Crystal record: NdMn6Ge6 (P6/mmm)

The starting structure is Materials Project mp-1104674.

Method
VASP relaxed the atoms and the lattice in PBE, with PBE PAW potentials (Mn_pv, Ge_d, Nd_3), a 520 eV cutoff, Gaussian smearing of 0.1 eV and 6×6×2 k-points along the computed cell's own vectors. The spins are collinear and spin–orbit coupling is left out, so no moment has an orbital part. An atom's moment is the part within a sphere round it, so the atoms' moments needn't add up to the cell's. In a test, such moments on V to Ni lay typically 0.2 to 0.4 μB from measured ordered moments. In a test, a search of spin orders like the one below ended with antiparallel spins for three in four known antiferromagnets, and with parallel ones for seven in eight ferromagnets.

Computing times, on virtual CPUs of a shared Intel Xeon server
Method | k-points | Work | Runs | Total CPU time
PBE (VASP) | 6×6×2 | 1 cell of 26 atoms, relaxed | 7 | 5.1 h
A total includes any relaxation, mostly from another method's geometry, and further runs for band edges, spin states, other properties or references, whose cells and meshes can differ.

The 4f electrons of Nd are frozen in the core, as in Nd³⁺, so no computed moment includes theirs. By Hund's rules the free ion has 3.27 μB, from spin and orbit together, and a crystal's field can lower that. The PBE formation energy is against the pure elements, each relaxed by the same method, and has no fitted corrections. In a test on known compounds, such values lay typically 0.05 eV per atom from measured enthalpies, and over 0.18 in one case of ten. It doesn't show whether the crystal is stable against other compounds.

Structure
The crystal is hexagonal (P6/mmm). Its 26-atom cell in fractional coordinates:
a, b, c = 5.229, 5.229, 16.361 Å; α, β, γ = 90°, 90°, 120°
Mn 0.5 0.5 0.3739
Mn 0.5 0 0.3739
Mn 0 0.5 0.3739
Mn 0.5 0.5 0.1261
Mn 0.5 0 0.1261
Mn 0 0.5 0.1261
Mn 0.5 0.5 0.8739
Mn 0.5 0 0.8739
Mn 0 0.5 0.8739
Mn 0.5 0.5 0.6261
Mn 0.5 0 0.6261
Mn 0 0.5 0.6261
Ge 0.6667 0.3333 0
Ge 0.3333 0.6667 0
Ge 0.6667 0.3333 0.25
Ge 0.3333 0.6667 0.25
Ge 0 0 0.3265
Ge 0 0 0.1735
Ge 0.6667 0.3333 0.5
Ge 0.3333 0.6667 0.5
Ge 0.6667 0.3333 0.75
Ge 0.3333 0.6667 0.75
Ge 0 0 0.8265
Ge 0 0 0.6735
Nd 0 0 0
Nd 0 0 0.5

Spin moments in μB, without the 4f electrons of Nd, in the same order of atoms:
PBE: 2.14 2.14 2.14 2.14 2.14 2.14 −2.14 −2.14 −2.14 −2.14 −2.14 −2.14 0.00 0.00 −0.12 −0.12 −0.10 −0.10 0.00 0.00 0.12 0.12 0.10 0.10 0.00 0.00

Results
Net spin moment of the 26-atom cell, without the 4f electrons of Nd: PBE gives 0.00 μB
Formation energy: PBE gives −0.269 eV/atom
Volume: PBE gives 14.90 Å³ per atom

In PBE the state given has antiparallel spins that cancel, and no gap or one of under 0.1 eV. Its spins started with sizes of 4 μB on Mn. The cell was doubled to hold this order. The crystal was first relaxed from a start with parallel spins, and two other patterns of signs were then tried at that geometry. The lower lay 2 meV per atom of Mn below the first state, so it was relaxed in its turn and is the one given. The first had parallel spins, with a net moment of 23.40 μB for this cell. So small a difference leaves the true order open. The relaxation kept the symmetry of the atoms and their starting spins. Any distortions of under 0.02 Å were then averaged out.

Experiment
The measured lattice constant a is 5.232 Å at 30 K (Han et al., 2000), while PBE gives 5.229 Å. The measured ordered moment of Nd is 3.1 μB at 30 K (Han et al., 2000; it includes the orbital moment).